Crystal record: InCr3O4Cl4 (Pmm2)

The starting structure is that of CrOCl (Pmmn), with 1/4 of the Cr replaced by In in one ordered arrangement.

rVV10: plane-wave DFT (our DFT code), gave the structure
r2SCANh: hybrid DFT (our DFT code), at the rVV10 geometry
LDA+U: local-orbital DFT (SIESTA; U = 3.5 eV on Cr 3d), at the rVV10 geometry

Computing times, on virtual CPUs of a shared Intel Xeon (Granite Rapids) server
Method | k-points | One run
rVV10 (our DFT code) | 7×4×4 | 60 s on 6 CPUs
LDA+U (SIESTA) | 7×4×4 | not given
r2SCAN+rVV10 (our DFT code) | 7×4×4 | 3.3 min on 2 CPUs
r2SCANh (our DFT code) | 4×2×2 | 6.9 min on 2 CPUs
One run is the wall time to compute the 12-atom cell from scratch, at fixed geometry with those k-points, plus any analysis of its bands, orbitals and charges, which differs between methods.

Bulk InCr3O4Cl4 was computed with parallel spins. At its relaxed geometry under rVV10, the lower of two antiparallel starts ends within 15 meV per magnetic atom, so the true order is left open. The geometry comes from the rVV10 functional, which tends to make lattice constants too large, by up to about 3%.

The crystal is orthorhombic, Pmm2 (No. 25), with a = 3.906 Å, b = 6.692 Å, c = 7.815 Å. Its sites are O 2g (0, 0.232, 0.059), 1c (1/2, 0, 0.952), 1d (1/2, 1/2, 0.966); Cl 1c (1/2, 0, 0.332), 2g (0, 0.227, 0.654), 1d (1/2, 1/2, 0.330); Cr 1a (0, 0, 0.898), 2h (1/2, 0.245, 0.117); In 1b (0, 1/2, 0.862).

Property | rVV10 | r2SCANh | LDA+U
Band gap (eV) | 0.91 | 2.88 | 1.37
Formation energy (eV/atom) | −1.681 | n/a | n/a
Spin moment per atom (μB) | 0.75 | 0.75 | 0.75
Volume per atom (Å³) | 17.02 | n/a | n/a
Harmonic-mean hole mass (m_e) | 1.06 | n/a | 1.06

In rVV10 the valence edge is mainly Cr d; the conduction edge is mainly Cr d.